Relaxed structures: AgCrTiS4

In AgCrTiS4, one Ti atom in 4 was replaced by Sb, Ta or Bi. All runs used one cell of 28 atoms, in which the atoms and the lattice relaxed.

AgCrTiS4 (I212121), spin-polarized, relaxed in r2SCAN:
{"group": "I2_12_12_1", "cell": {"a": 7.236, "b": 7.319, "c": 10.182}, "sites": [["Ag", "4c", 0, 0.25, 0.6282], ["Cr", "4a", 0.0022, 0, 0.25], ["S", "8d", 0.0039, 0.4763, 0.0112], ["S", "8d", 0.2198, 0.2521, 0.2374], ["Ti", "4b", 0.25, 0.2297, 0]]}

Sb substituting for Ti in AgCrTiS4 (I212121), 1 in 4, spin-polarized, relaxed in r2SCAN:
28
Lattice="-7.3744 0 -0.0984 0 -7.2883 0 0.1384 0 10.2235" pbc="T T T"
Ti -5.531 -1.998 -0.074
Ti -1.844 -1.638 -0.025
S -7.345 -0.18 -0.006
S -0.038 -3.456 0.089
Ag -3.666 -5.463 1.304
S -5.788 -1.811 2.334
S -1.64 -1.831 2.386
S -5.833 -5.474 2.452
Cr -0.02 -3.642 2.521
Cr -0.041 -0.002 2.522
S -1.626 -5.456 2.647
Ag -3.757 -1.828 3.685
S -0.047 -7.186 4.944
S -0.036 -3.754 4.943
Sb -5.462 -5.47 5.038
Ti -1.774 -5.475 5.087
S -3.502 -7.186 5.23
S -3.512 -3.754 5.231
Ag -7.166 -1.828 6.391
S -1.923 -5.456 7.527
S -5.09 -5.474 7.624
Cr -3.528 -3.642 7.653
S -5.135 -1.811 7.742
Cr -3.508 -0.002 7.652
S -1.908 -1.831 7.788
Ag 0.117 -5.463 8.87
S -3.511 -3.456 10.085
S -3.579 -0.18 10.082

Sb substituting for Ti in AgCrTiS4 (I212121), 1 in 4, spin-polarized, relaxed in PBEsol:
28
Lattice="-7.2792 0 -0.1404 0 -7.1864 0 0.1971 0 10.0517" pbc="T T T"
Ti -5.459 -2.006 -0.105
Ti -1.82 -1.57 -0.035
S -7.217 -0.165 -0.048
S -0.072 -3.41 0.077
Ag -3.63 -5.387 1.266
S -5.794 -5.399 2.337
S -5.729 -1.772 2.279
S -1.622 -1.809 2.355
Cr -0.062 -7.184 2.477
Cr -0.017 -3.586 2.466
S -1.606 -5.367 2.568
Ag -3.729 -1.819 3.611
S -0.032 -7.121 4.845
S -0.03 -3.683 4.833
Sb -5.361 -5.386 4.921
Ti -1.721 -5.43 4.991
S -3.411 -7.121 5.136
S -3.412 -3.683 5.148
Ag -6.993 -1.819 6.23
S -1.837 -5.367 7.413
Cr -3.38 -7.184 7.505
S -4.928 -5.399 7.505
Cr -3.425 -3.586 7.516
S -4.993 -1.772 7.562
S -1.82 -1.809 7.626
Ag -7.092 -5.387 8.575
S -3.371 -3.41 9.904
S -3.505 -0.165 9.889

Ta substituting for Ti in AgCrTiS4 (I212121), 1 in 4, spin-polarized, relaxed in r2SCAN:
28
Lattice="-7.1738 0 0.0099 0 -7.3625 0 -0.0135 0 10.2481" pbc="T T T"
Ti -5.38 -1.847 0.007
Ti -1.793 -1.839 0.002
S -0.002 -0.174 0.135
S -7.171 -3.515 0.151
Ag -3.544 -5.523 1.257
S -1.571 -1.85 2.439
S -5.59 -1.841 2.44
Cr -7.164 -3.674 2.564
Cr -7.176 -0.014 2.562
S -5.556 -5.535 2.687
S -1.573 -5.518 2.702
Ag -3.58 -1.823 3.815
S -7.163 -7.205 5.01
S -0.023 -3.826 5.013
Ti -1.8 -5.59 5.127
Ta -5.387 -5.439 5.131
S -3.577 -3.826 5.24
S -3.611 -7.205 5.253
Ag -0.02 -1.823 6.438
S -5.218 -5.535 7.576
S -2.028 -5.518 7.551
Cr -3.61 -3.674 7.699
Cr -3.598 -0.014 7.701
S -2.03 -1.85 7.814
S -5.184 -1.841 7.823
Ag -0.057 -5.523 8.996
S -3.603 -3.515 10.112
S -3.599 -0.174 10.118

Ta substituting for Ti in AgCrTiS4 (I212121), 1 in 4, spin-polarized, relaxed in PBEsol:
28
Lattice="-7.0819 0 0.0208 0 -7.272 0 -0.0291 0 10.0473" pbc="T T T"
Ti -5.311 -1.934 0.016
Ti -1.77 -1.718 0.005
S -0.025 -3.491 0.15
S -7.055 -0.166 0.131
Ag -3.509 -5.449 1.247
S -1.536 -1.862 2.412
S -5.532 -1.803 2.422
Cr -7.04 -3.645 2.546
Cr -0.033 -0.02 2.489
S -5.507 -5.501 2.615
S -1.541 -5.435 2.626
Ag -3.529 -1.77 3.738
S -7.063 -7.121 4.901
S -0.065 -3.746 4.926
Ti -1.785 -5.573 5.029
Ta -5.326 -5.292 5.039
S -3.505 -3.746 5.131
S -3.589 -7.121 5.177
Ag -0.042 -1.77 6.319
S -2.029 -5.435 7.432
S -5.145 -5.501 7.464
Cr -3.612 -3.645 7.532
S -2.034 -1.862 7.646
Cr -3.537 -0.02 7.569
S -5.12 -1.803 7.656
Ag -0.061 -5.449 8.81
S -3.545 -3.491 9.908
S -3.597 -0.166 9.948

Bi substituting for Ti in AgCrTiS4 (I212121), 1 in 4, spin-polarized, relaxed in r2SCAN:
28
Lattice="-7.4167 0 -0.1568 0 -7.2898 0 0.2191 0 10.2626" pbc="T T T"
Ti -5.563 -1.995 -0.118
S -7.39 -0.188 -0.08
Ti -1.854 -1.639 -0.039
S -0.039 -3.447 0.077
Ag -3.681 -5.462 1.29
S -5.907 -5.476 2.319
S -5.825 -1.816 2.291
S -1.662 -1.833 2.365
Cr -0.033 -3.643 2.509
Cr -0.052 -0.005 2.509
S -1.641 -5.461 2.642
Ag -3.799 -1.824 3.663
S -0.089 -7.236 4.92
S -0.074 -3.704 4.921
Bi -5.453 -5.477 5.014
Ti -1.745 -5.465 5.092
S -3.401 -7.236 5.264
S -3.415 -3.704 5.264
Ag -7.107 -1.824 6.365
S -1.848 -5.461 7.543
S -5 -5.476 7.708
Cr -3.456 -3.643 7.675
S -5.081 -1.816 7.736
Cr -3.438 -0.005 7.675
S -1.828 -1.833 7.819
Ag -7.225 -5.462 8.738
S -3.45 -3.447 10.107
S -3.516 -0.188 10.107

Bi substituting for Ti in AgCrTiS4 (I212121), 1 in 4, spin-polarized, relaxed in PBEsol:
28
Lattice="-7.324 0 -0.1893 0 -7.1856 0 0.2652 0 10.0775" pbc="T T T"
Ti -5.493 -2.017 -0.142
S -7.261 -0.176 -0.111
Ti -1.831 -1.559 -0.047
S -0.077 -3.401 0.063
Ag -3.645 -5.387 1.253
S -5.864 -5.397 2.217
S -5.768 -1.774 2.241
S -1.644 -1.808 2.336
Cr -0.029 -3.583 2.45
Cr -0.073 0 2.462
S -1.618 -5.368 2.558
Ag -3.771 -1.819 3.592
S -0.065 -7.163 4.823
S -0.067 -3.637 4.808
Bi -5.36 -5.385 4.897
Ti -1.698 -5.427 4.991
S -3.332 -7.163 5.16
S -3.33 -3.637 5.175
Ag -6.949 -1.819 6.201
S -1.779 -5.368 7.425
Cr -3.367 -3.583 7.533
Cr -3.324 0 7.521
S -4.857 -5.397 7.576
S -4.953 -1.774 7.552
S -1.753 -1.808 7.647
Ag -7.075 -5.387 8.54
S -3.32 -3.401 9.92
S -3.46 -0.176 9.905

Bi substituting for Ti in AgCrTiS4 (I212121), 1 in 4, spin-polarized, relaxed in HSE06 (doubtful):
28
Lattice="-7.403 0 -0.1384 0 -7.3052 0 0.1926 0 10.2878" pbc="T T T"
Ti -5.552 -1.957 -0.104
S -7.384 -0.2 -0.052
Ti -1.851 -1.685 -0.035
S -0.028 -3.442 0.085
Ag -3.68 -5.474 1.298
S -5.823 -1.822 2.3
S -5.897 -5.485 2.366
S -1.655 -1.834 2.361
Cr -0.041 -3.651 2.518
Cr -0.053 -0.005 2.518
S -1.637 -5.475 2.668
Ag -3.786 -1.829 3.684
S -0.099 -7.233 4.933
S -0.088 -3.73 4.933
Bi -5.456 -5.487 5.04
Ti -1.754 -5.478 5.109
S -3.41 -7.233 5.285
S -3.42 -3.73 5.285
Ag -7.126 -1.829 6.397
S -1.871 -5.475 7.55
S -5.015 -5.485 7.714
Cr -3.468 -3.651 7.701
Cr -3.456 -0.005 7.7
S -5.089 -1.822 7.781
S -1.854 -1.834 7.858
Ag -7.232 -5.474 8.783
S -3.481 -3.442 10.133
S -3.528 -0.2 10.132
